Crystal record: CrTeO3F (P21/c)

The starting structure is that of FeTeO3F (P21/c), with Fe replaced by Cr.

VASP relaxed the atoms and the lattice in PBE+U, with PBE PAW potentials (O, F, Cr_pv, Te), a 520 eV cutoff, Gaussian smearing of 0.05 eV, U = 3.7 eV on Cr d and 5×5×2 k-points along the computed cell's own vectors. r2SCAN was run once at that geometry, with no U, from the same starting spins. Its potential for Cr has the 3p shell in the core. The spins are collinear and spin–orbit coupling is left out, so no moment has an orbital part. An atom's moment is the part within a sphere round it, so the atoms' moments needn't add up to the cell's. In a test, such moments on V to Ni lay typically 0.2 to 0.4 μB from measured ordered moments. In a test, a search of spin orders like the one below ended with antiparallel spins for three in four known antiferromagnets, and with parallel ones for seven in eight ferromagnets.

Computing times, on virtual CPUs of a shared Intel Xeon server
Method | k-points | Work | Runs | Total CPU time
PBE+U (VASP) | 5×5×2 | 1 cell of 24 atoms, relaxed | 4 | 4.4 h
r2SCAN (VASP) | 5×5×2 | 1 cell of 24 atoms, fixed geometry | 1 | 2.1 h
A total includes any relaxation, mostly from another method's geometry, and further runs for band edges, spin states, other properties or references, whose cells and meshes can differ.

The PBE+U formation energy is against the pure elements, each relaxed by the same method but with no U on Cr. It includes the fitted corrections of Wang et al. (2021) that the Materials Project uses: −0.687 eV for each O, −0.462 eV for each F and −1.999 eV for each Cr. In a test on known compounds, such values lay typically 0.05 eV per atom from measured enthalpies, and over 0.18 in one case of ten. It doesn't show whether the crystal is stable against other compounds.

The crystal is monoclinic, P21/c (No. 14), with a = 5.083 Å, b = 5.207 Å, c = 12.819 Å, β = 106.0°. These and the sites are of the conventional cell, and the computed one has 24 atoms.

Element | Site | Position | Spin moment in PBE+U (μB) | Spin moment in r2SCAN (μB)
O | 4e | 0.5484, 0.3848, 0.3382 | −0.01 | 0.00
O | 4e | 0.8782, 0.0644, 0.0720 | −0.02 | 0.00
O | 4e | 0.0645, 0.5759, 0.1991 | −0.01 | 0.00
F | 4e | 0.2443, 0.4315, 0.0164 | 0.00 | 0.01
Cr | 4e | 0.0989, 0.7540, 0.0664 | 2.93 | 2.87
Te | 4e | 0.6753, 0.1896, 0.1723 | 0.02 | 0.03

Property | Method and value
Net spin moment of the 24-atom cell | PBE+U gives 12.00 μB, r2SCAN gives 12.00 μB
Formation energy | PBE+U gives −2.117 eV/atom
Volume | PBE+U gives 13.59 Å³ per atom

In PBE+U the state given has parallel spins, and a gap at the computed k-points. Its spins started with sizes of 4 μB on Cr. The crystal was first relaxed from a start with parallel spins, and two other patterns of signs were then tried at that geometry. The first state is the one given. The nearest other had antiparallel spins that cancel, and lay 3 meV per atom of Cr above it. So small a difference leaves the true order open. The relaxation kept the symmetry of the atoms and their starting spins. Any distortions of under 0.02 Å were then averaged out.